Relaxed structures: TiSi

In TiSi, every Ti atom was replaced by Zr, Mo, Hf or Ta. Each began in the structure of TiSi, and the atoms and the lattice relaxed within its symmetry.

MoSi (Cmmm), unstable to distortion according to a learned potential, relaxed in PBE (VASP):
{"group": "Cmmm", "cell": {"a": 3.287, "b": 4.568, "c": 3.857}, "sites": [["Mo", "2b", 0, 0.5, 0], ["Si", "2d", 0, 0, 0.5]]}
